Relaxed structures: La4S2TeSeH4

Biaxial strain was applied to La4S2TeSeH4 in the (010) plane. Positive strain is tensile. Indices refer to the conventional cell of the ordered crystal (C2/m). On the hexagonal axes of the simpler crystal in which Te and Se aren't told apart, (010) is of the type {11-20}. The atoms and the rest of the lattice relaxed, so that the only stress is the imposed one.

La4S2TeSeH4 (C2/m), -1.5% biaxial strain in the (010) plane, relaxed in r2SCAN:
{"group": "C2/m", "cell": {"a": 17.343, "b": 4.157, "c": 7.043, "beta": 113.88}, "sites": [["H", "4i", 0.1318, 0.5, 0.2989], ["H", "4i", 0.1331, 0, 0.8023], ["La", "4i", 0.1317, 0, 0.47], ["La", "4i", 0.1351, 0.5, 0.9645], ["S", "4i", 0.25, 0.5, 0.7476], ["Se", "2d", 0, 0.5, 0.5], ["Te", "2a", 0, 0, 0]]}

La4S2TeSeH4 (C2/m), -1.5% biaxial strain in the (010) plane, relaxed in PBEsol:
{"group": "C2/m", "cell": {"a": 16.969, "b": 4.108, "c": 6.956, "beta": 114.11}, "sites": [["H", "4i", 0.1311, 0.5, 0.2987], ["H", "4i", 0.1334, 0, 0.8043], ["La", "4i", 0.132, 0, 0.4708], ["La", "4i", 0.1355, 0.5, 0.9652], ["S", "4i", 0.2498, 0, 0.2533], ["Se", "2d", 0, 0.5, 0.5], ["Te", "2a", 0, 0, 0]]}

La4S2TeSeH4 (C2/m), -0.75% biaxial strain in the (010) plane, relaxed in r2SCAN:
{"group": "C2/m", "cell": {"a": 17.475, "b": 4.138, "c": 7.096, "beta": 113.88}, "sites": [["H", "4i", 0.1317, 0.5, 0.2985], ["H", "4i", 0.1329, 0, 0.8013], ["La", "4i", 0.1315, 0, 0.4697], ["La", "4i", 0.1351, 0.5, 0.9647], ["S", "4i", 0.2499, 0.5, 0.7477], ["Se", "2d", 0, 0.5, 0.5], ["Te", "2a", 0, 0, 0]]}

La4S2TeSeH4 (C2/m), -0.75% biaxial strain in the (010) plane, relaxed in PBEsol:
{"group": "C2/m", "cell": {"a": 17.098, "b": 4.089, "c": 7.008, "beta": 114.11}, "sites": [["H", "4i", 0.131, 0.5, 0.2977], ["H", "4i", 0.1331, 0, 0.8027], ["La", "4i", 0.1318, 0, 0.4703], ["La", "4i", 0.1355, 0.5, 0.9651], ["S", "4i", 0.2499, 0, 0.2531], ["Se", "2d", 0, 0.5, 0.5], ["Te", "2a", 0, 0, 0]]}

La4S2TeSeH4 (C2/m), +0.75% biaxial strain in the (010) plane, relaxed in r2SCAN:
{"group": "C2/m", "cell": {"a": 17.739, "b": 4.104, "c": 7.204, "beta": 113.88}, "sites": [["H", "4i", 0.1316, 0.5, 0.2984], ["H", "4i", 0.1325, 0, 0.8], ["La", "4i", 0.1311, 0, 0.4697], ["La", "4i", 0.1353, 0.5, 0.9654], ["S", "4i", 0.2496, 0.5, 0.7481], ["Se", "2d", 0, 0.5, 0.5], ["Te", "2a", 0, 0, 0]]}

La4S2TeSeH4 (C2/m), +0.75% biaxial strain in the (010) plane, relaxed in PBEsol:
{"group": "C2/m", "cell": {"a": 17.356, "b": 4.053, "c": 7.114, "beta": 114.11}, "sites": [["H", "4i", 0.1309, 0.5, 0.2963], ["H", "4i", 0.1327, 0, 0.8002], ["La", "4i", 0.1314, 0, 0.4697], ["La", "4i", 0.1356, 0.5, 0.9653], ["S", "4i", 0.2499, 0.5, 0.7471], ["Se", "2d", 0, 0.5, 0.5], ["Te", "2a", 0, 0, 0]]}

La4S2TeSeH4 (C2/m), +1.5% biaxial strain in the (010) plane, relaxed in r2SCAN:
{"group": "C2/m", "cell": {"a": 17.871, "b": 4.087, "c": 7.257, "beta": 113.88}, "sites": [["H", "4i", 0.1316, 0.5, 0.2988], ["H", "4i", 0.1323, 0, 0.7998], ["La", "4i", 0.1309, 0, 0.4699], ["La", "4i", 0.1354, 0.5, 0.966], ["S", "4i", 0.2494, 0.5, 0.7483], ["Se", "2d", 0, 0.5, 0.5], ["Te", "2a", 0, 0, 0]]}

La4S2TeSeH4 (C2/m), +1.5% biaxial strain in the (010) plane, relaxed in PBEsol:
{"group": "C2/m", "cell": {"a": 17.485, "b": 4.036, "c": 7.167, "beta": 114.11}, "sites": [["H", "4i", 0.1309, 0.5, 0.2959], ["H", "4i", 0.1325, 0, 0.7993], ["La", "4i", 0.1312, 0, 0.4696], ["La", "4i", 0.1357, 0.5, 0.9657], ["S", "4i", 0.2497, 0.5, 0.7473], ["Se", "2d", 0, 0.5, 0.5], ["Te", "2a", 0, 0, 0]]}

La4S2TeSeH4 (C2/m), +1.5% biaxial strain in the (010) plane, other dimensions held, relaxed in r2SCAN:
{"group": "C2/m", "cell": {"a": 17.871, "b": 4.121, "c": 7.257, "beta": 113.88}, "sites": [["H", "4i", 0.1318, 0.5, 0.299], ["H", "4i", 0.1324, 0, 0.8], ["La", "4i", 0.131, 0, 0.4699], ["La", "4i", 0.1353, 0.5, 0.9657], ["S", "4i", 0.2494, 0.5, 0.7484], ["Se", "2d", 0, 0.5, 0.5], ["Te", "2a", 0, 0, 0]]}

La4S2TeSeH4 (C2/m), +1.5% biaxial strain in the (010) plane, other dimensions held, relaxed in PBEsol:
{"group": "C2/m", "cell": {"a": 17.485, "b": 4.071, "c": 7.167, "beta": 114.11}, "sites": [["H", "4i", 0.1311, 0.5, 0.2967], ["H", "4i", 0.1326, 0, 0.8], ["La", "4i", 0.1314, 0, 0.4698], ["La", "4i", 0.1356, 0.5, 0.9656], ["S", "4i", 0.2497, 0.5, 0.7474], ["Se", "2d", 0, 0.5, 0.5], ["Te", "2a", 0, 0, 0]]}
